Computed properties of NbCuSn (Pnma)

The starting structure is a calculated one from the Alexandria database (agm002268625).

The geometry is from r2SCAN (our DFT code, 500 eV cutoff) under symmetry constraints. Single-point runs followed with the hybrid HSE06 (our DFT code) and the hybrid HSEsol+SOC (our DFT code). Values from PBEsol (our DFT code) follow a separate relaxation.

Computing times, on virtual CPUs of a shared AMD EPYC server
Method | k-points | One run
r2SCAN (our DFT code) | 5×9×4 | 1.9 min on 1 CPU
r2SCAN (VASP) | 5×9×4 | not given
PBEsol (our DFT code) | 5×9×4 | 73 s on 1 CPU
r2SCAN+D3(BJ)-ATM (our DFT code) | 5×9×4 | 65 s on 1 CPU
HSE06 (our DFT code) | 5×9×4 | 66 s on 8 CPUs
HSEsol+SOC (our DFT code) | 5×9×4 | 6.4 min on 16 CPUs
One run is the wall time to compute the 12-atom cell from scratch, at fixed geometry with those k-points, plus any analysis of its bands, orbitals and charges, which differs between methods.

HSE06 tends to make a metal's bands too wide and its moments too large, so a GGA is often nearer to measurement. HSEsol+SOC tends to make a metal's bands too wide and its moments too large, so a GGA is often nearer to measurement. HSEsol is HSE06's screened hybrid on PBEsol in place of PBE. The density of states is a broadened average over interpolated bands, and can be 20% or more from the value at the Fermi level itself.

The crystal is orthorhombic, Pnma (No. 62), with a = 6.645 Å, b = 3.910 Å, c = 7.894 Å. Its sites are Cu 4c (0.289, 1/4, 0.109); Nb 4c (0.004, 1/4, 0.836); Sn 4c (0.180, 1/4, 0.410).

Property | Method and value
Formation energy (eV/atom) | r2SCAN gives −0.053, PBEsol gives −0.085
Volume per atom (Å³) | r2SCAN gives 17.09, PBEsol gives 16.76
Bulk modulus (GPa) | PBEsol gives 150
Density of states within 0.4 eV of E_F (states/eV per atom) | r2SCAN gives 0.29, HSE06 gives 0.20, PBEsol gives 0.34, HSEsol+SOC gives 0.20
Shear modulus (GPa) | PBEsol gives 61
Debye temperature from elasticity (K) | PBEsol gives 337
Highest phonon at Γ (cm⁻¹) | PBEsol gives 272

It has no band gap in r2SCAN, and the states at the Fermi level are mainly Nb d. It has none in HSE06 or HSEsol+SOC either. The machine-learned potential SevenNet-l3i5 has no result, as it relaxes the parent to another structure.

At 0 K, PBEsol finds no imaginary vibration at the zone centre.